Relaxed structures: FePt4Ni4

Films of FePt4Ni4 were cut with (100) or (110) faces. Each has the bulk's composition, and bare surfaces. Indices refer to the conventional cell of the ordered crystal (I4/mmm). The in-plane lattice was held at the bulk's, and all atoms relaxed.

FePt4Ni4 (I4/mmm), spin-polarized, relaxed in r2SCAN+rVV10:
{"group": "I4/mmm", "cell": {"a": 7.833, "c": 3.766}, "sites": [["Fe", "2a", 0, 0, 0], ["Ni", "8h", 0.161, 0.161, 0.5], ["Pt", "8i", 0, 0.3199, 0]]}

The (100) surface of FePt4Ni4 (I4/mmm), 7.8 Å film, spin-polarized, relaxed in r2SCAN:
18
Lattice="3.78 0 0 0 7.8629 0 0 0 19.7257" pbc="T T F"
Pt 0 0 6.569
Ni 0 2.736 6.776
Ni 0 5.127 6.776
Pt 1.89 1.41 7.858
Fe 1.89 3.931 7.869
Pt 1.89 6.453 7.858
Ni 0 2.649 9.163
Ni 0 5.214 9.163
Pt 0 0 9.331
Pt 1.89 3.931 10.394
Ni 1.89 1.283 10.563
Ni 1.89 6.58 10.563
Fe 0 0 11.857
Pt 0 2.521 11.867
Pt 0 5.341 11.867
Ni 1.89 1.195 12.95
Ni 1.89 6.668 12.95
Pt 1.89 3.931 13.157

The (100) surface of FePt4Ni4 (I4/mmm), 7.8 Å film, spin-polarized, relaxed in PBEsol:
18
Lattice="3.7273 0 0 0 7.8271 0 0 0 19.7257" pbc="T T F"
Pt 0 0 6.597
Ni 0 2.713 6.79
Ni 0 5.114 6.79
Pt 1.864 1.405 7.878
Fe 1.864 3.914 7.865
Pt 1.864 6.423 7.878
Ni 0 2.64 9.171
Ni 0 5.187 9.171
Pt 0 0 9.334
Pt 1.864 3.914 10.392
Ni 1.864 1.273 10.554
Ni 1.864 6.554 10.554
Pt 0 2.509 11.847
Pt 0 5.318 11.847
Fe 0 0 11.86
Ni 1.864 1.2 12.936
Ni 1.864 6.627 12.936
Pt 1.864 3.914 13.128

The (100) surface of FePt4Ni4 (I4/mmm), 7.8 Å film, spin-polarized, relaxed in r2SCAN+rVV10:
18
Lattice="3.7658 0 0 0 7.8335 0 0 0 19.7257" pbc="T T F"
Pt 0 0 6.575
Ni 0 2.721 6.777
Ni 0 5.112 6.777
Pt 1.883 1.403 7.869
Fe 1.883 3.917 7.87
Pt 1.883 6.43 7.869
Ni 0 2.639 9.164
Ni 0 5.194 9.164
Pt 0 0 9.334
Pt 1.883 3.917 10.392
Ni 1.883 1.277 10.562
Ni 1.883 6.556 10.562
Fe 0 0 11.856
Pt 0 2.513 11.857
Pt 0 5.32 11.857
Ni 1.883 1.195 12.948
Ni 1.883 6.638 12.948
Pt 1.883 3.917 13.15

The (110) surface of FePt4Ni4 (I4/mmm), 11.1 Å film, spin-polarized, relaxed in r2SCAN:
18
Lattice="3.78 0 0 -1.89 5.5599 0 0 0 22.1003" pbc="T T F"
Pt 1.89 1.794 6.513
Pt 0 3.765 6.513
Ni 0 0 6.59
Fe 1.89 0 8.25
Ni 0 1.8 8.26
Ni 1.89 3.76 8.26
Ni 0 0 10.04
Pt 1.89 1.772 10.055
Pt 0 3.788 10.055
Pt 0 1.772 12.046
Pt 1.89 3.788 12.046
Ni 1.89 0 12.06
Ni 1.89 1.8 13.84
Ni 0 3.76 13.84
Fe 0 0 13.851
Ni 1.89 0 15.511
Pt 0 1.794 15.587
Pt 1.89 3.765 15.587

The (110) surface of FePt4Ni4 (I4/mmm), 11.1 Å film, spin-polarized, relaxed in PBEsol:
18
Lattice="3.7273 0 0 -1.8636 5.5346 0 0 0 22.1003" pbc="T T F"
Pt 1.864 1.79 6.53
Pt 0 3.745 6.53
Ni 0 0 6.608
Fe 1.864 0 8.259
Ni 0 1.793 8.276
Ni 1.864 3.742 8.276
Ni 0 0 10.054
Pt 1.864 1.767 10.06
Pt 0 3.768 10.06
Ni 1.864 0 12.047
Pt 0 1.767 12.04
Pt 1.864 3.768 12.04
Fe 0 0 13.841
Ni 1.864 1.793 13.824
Ni 0 3.742 13.824
Ni 1.864 0 15.492
Pt 0 1.79 15.57
Pt 1.864 3.745 15.57

The (110) surface of FePt4Ni4 (I4/mmm), 11.1 Å film, spin-polarized, relaxed in r2SCAN+rVV10:
18
Lattice="3.7658 0 0 -1.8829 5.5391 0 0 0 22.1003" pbc="T T F"
Pt 1.883 1.788 6.523
Pt 0 3.752 6.523
Ni 0 0 6.598
Fe 1.883 0 8.259
Ni 0 1.794 8.269
Ni 1.883 3.745 8.269
Ni 0 0 10.045
Pt 1.883 1.766 10.058
Pt 0 3.773 10.058
Pt 0 1.766 12.042
Pt 1.883 3.773 12.042
Ni 1.883 0 12.055
Fe 0 0 13.841
Ni 1.883 1.794 13.831
Ni 0 3.745 13.831
Ni 1.883 0 15.502
Pt 0 1.788 15.578
Pt 1.883 3.752 15.578
